Relaxed structures: KHgTlTe

In KHgTlTe, one Te atom in 8 was replaced by As, I or Bi. All runs used one cell of 32 atoms, in which the atoms and the lattice relaxed.

KHgTlTe (F-43m), relaxed in r2SCAN (VASP):
{"group": "F-43m", "cell": {"a": 8.174}, "sites": [["Hg", "4d", 0.25, 0.25, 0.75], ["K", "4a", 0, 0, 0], ["Te", "4c", 0.25, 0.25, 0.25], ["Tl", "4b", 0, 0, 0.5]]}

KHgTlTe (F-43m), relaxed in PBEsol (VASP):
{"group": "F-43m", "cell": {"a": 8.005}, "sites": [["Hg", "4d", 0.25, 0.25, 0.75], ["K", "4a", 0, 0, 0], ["Te", "4c", 0.25, 0.25, 0.25], ["Tl", "4b", 0, 0, 0.5]]}

As substituting for Te in KHgTlTe (F-43m), 1 in 8, spin-polarized, relaxed in r2SCAN (VASP):
{"group": "F-43m", "cell": {"a": 16.238}, "sites": [["As", "4a", 0, 0, 0], ["Hg", "4c", 0.25, 0.25, 0.25], ["Hg", "4d", 0.25, 0.25, 0.75], ["Hg", "24f", 0, 0, 0.2507], ["K", "16e", 0.1242, 0.1242, 0.1242], ["K", "16e", 0.1266, 0.1266, 0.6266], ["Te", "4b", 0, 0, 0.5], ["Te", "24g", 0.0003, 0.25, 0.75], ["Tl", "16e", 0.1173, 0.1173, 0.8827], ["Tl", "16e", 0.125, 0.125, 0.375]]}

As substituting for Te in KHgTlTe (F-43m), 1 in 8, spin-polarized, relaxed in PBEsol (VASP):
{"group": "F-43m", "cell": {"a": 15.902}, "sites": [["As", "4a", 0, 0, 0], ["Hg", "4c", 0.25, 0.25, 0.25], ["Hg", "4d", 0.25, 0.25, 0.75], ["Hg", "24f", 0, 0, 0.2503], ["K", "16e", 0.1239, 0.1239, 0.1239], ["K", "16e", 0.1262, 0.1262, 0.6262], ["Te", "4b", 0, 0, 0.5], ["Te", "24g", 0.0003, 0.25, 0.75], ["Tl", "16e", 0.1179, 0.1179, 0.8821], ["Tl", "16e", 0.125, 0.125, 0.375]]}

I substituting for Te in KHgTlTe (F-43m), 1 in 8, relaxed in r2SCAN (VASP):
{"group": "F-43m", "cell": {"a": 16.394}, "sites": [["Hg", "4c", 0.25, 0.25, 0.25], ["Hg", "4d", 0.25, 0.25, 0.75], ["Hg", "24f", 0, 0, 0.2509], ["I", "4a", 0, 0, 0], ["K", "16e", 0.1237, 0.1237, 0.6237], ["K", "16e", 0.125, 0.125, 0.125], ["Te", "4b", 0, 0, 0.5], ["Te", "24g", 0.0007, 0.25, 0.75], ["Tl", "16e", 0.1246, 0.1246, 0.3754], ["Tl", "16e", 0.1322, 0.1322, 0.8678]]}

I substituting for Te in KHgTlTe (F-43m), 1 in 8, relaxed in PBEsol (VASP):
{"group": "F-43m", "cell": {"a": 16.048}, "sites": [["Hg", "4c", 0.25, 0.25, 0.25], ["Hg", "4d", 0.25, 0.25, 0.75], ["Hg", "24f", 0, 0, 0.2521], ["I", "4a", 0, 0, 0], ["K", "16e", 0.1239, 0.1239, 0.6239], ["K", "16e", 0.1247, 0.1247, 0.1247], ["Te", "4b", 0, 0, 0.5], ["Te", "24g", 0.0009, 0.25, 0.75], ["Tl", "16e", 0.1253, 0.1253, 0.3747], ["Tl", "16e", 0.1309, 0.1309, 0.8691]]}

Bi substituting for Te in KHgTlTe (F-43m), 1 in 8, spin-polarized, relaxed in r2SCAN (VASP):
{"group": "F-43m", "cell": {"a": 16.328}, "sites": [["Bi", "4a", 0, 0, 0], ["Hg", "4c", 0.25, 0.25, 0.25], ["Hg", "4d", 0.25, 0.25, 0.75], ["Hg", "24f", 0, 0, 0.2452], ["K", "16e", 0.1249, 0.1249, 0.6249], ["K", "16e", 0.1286, 0.1286, 0.1286], ["Te", "4b", 0, 0, 0.5], ["Te", "24g", 0.0006, 0.25, 0.75], ["Tl", "16e", 0.123, 0.123, 0.377], ["Tl", "16e", 0.1252, 0.1252, 0.8748]]}

Bi substituting for Te in KHgTlTe (F-43m), 1 in 8, spin-polarized, relaxed in PBEsol (VASP):
{"group": "F-43m", "cell": {"a": 15.985}, "sites": [["Bi", "4a", 0, 0, 0], ["Hg", "4c", 0.25, 0.25, 0.25], ["Hg", "4d", 0.25, 0.25, 0.75], ["Hg", "24f", 0, 0, 0.2446], ["K", "16e", 0.1246, 0.1246, 0.6246], ["K", "16e", 0.1284, 0.1284, 0.1284], ["Te", "4b", 0, 0, 0.5], ["Te", "24g", 0.0007, 0.25, 0.75], ["Tl", "16e", 0.1232, 0.1232, 0.3768], ["Tl", "16e", 0.1257, 0.1257, 0.8743]]}
